Tetragonal SrPt2ZnCd from first principles

This crystal was derived from SrPt2ZnIn (I-4m2) by replacing In by Cd.

Our DFT code relaxed the cell in r2SCAN, with our DFT code's soft PAW datasets, plane waves to 500 eV, Gaussian smearing of 0.1 eV. A copy was also relaxed with PBEsol (our DFT code).

Computing times, on virtual CPUs of a shared AMD EPYC server
Method | k-points | One run
r2SCAN (our DFT code) | 9×9×9 | 70 s on 1 CPU
PBEsol (our DFT code) | 9×9×9 | 32 s on 1 CPU
r2SCAN+SOC (our DFT code) | 9×9×9 | 2.2 min on 1 CPU
HSE06 (our DFT code) | 7×7×7 | 73 s on 4 CPUs
M06-SX (VASP) | 8×8×8 | not given
One run is the wall time to compute the 5-atom cell from scratch, at fixed geometry with those k-points, plus any analysis of its bands, orbitals and charges, which differs between methods. M06-SX (VASP) takes its exact exchange from every second k-point along each axis.

The plasma energy is the unscreened one, from the bands' slopes on the Fermi surface, which was sampled on a fine grid of its own, and not on the k-mesh. It is not the plasmon's energy, which is shifted by transitions between bands. Among metals that have been measured, Drude fits to optical data mostly come within 10% of such values for simple and noble metals. They are up to about 40% lower for transition metals and their compounds, and lower still for strongly correlated ones. The mean over directions is a root mean square. Spin-orbit coupling can matter with Pt: in tests on metals with 5d elements, it lowered the plasma energy by 5% typically and 17% at most. The resistivity is only the part that phonons cause in a perfect, ordered crystal, by the Boltzmann equation with harmonic phonons and no thermal expansion. In tests, half of 74 compounds measured 1.1 to 2 times r2SCAN's value, or 1.2 to 2.1 times PBEsol's, in part from their defects. A quarter measured more, carbides often several times as much, and a few about a third less than was computed. Spin-orbit coupling is left out, and can matter with Pt: in tests with Ta, W, Re, Ir and Pt, leaving it out put the resistivity 4 to 36% low. The mean over directions is the inverse of the mean conductivity, and is near a polycrystal's value.

data_SrPt2ZnCd
_symmetry_space_group_name_H-M 'I-4m2'
_symmetry_Int_Tables_number 119
_cell_length_a 4.257
_cell_length_b 4.257
_cell_length_c 11.724
_cell_angle_alpha 90
_cell_angle_beta 90
_cell_angle_gamma 90
loop_
_atom_site_label
_atom_site_fract_x
_atom_site_fract_y
_atom_site_fract_z
Zn1 0 0.5 0.25
Sr1 0 0 0
Cd1 0.5 0 0.25
Pt1 0 0 0.3894

Formation energy (eV/atom): r2SCAN gives −0.663, PBEsol gives −0.539
Volume per atom (Å³): r2SCAN gives 21.24, PBEsol gives 20.75
Resistivity from phonons at 300 K (mean over directions), in μΩ cm: r2SCAN gives 13.6, PBEsol gives 13.7
Drude plasma energy (mean over directions), in eV: r2SCAN gives 5.05, PBEsol gives 5.02

It has no band gap in r2SCAN. It has none in HSE06 or M06-SX either.

At 0 K, r2SCAN finds no imaginary vibration in a supercell of 135 atoms.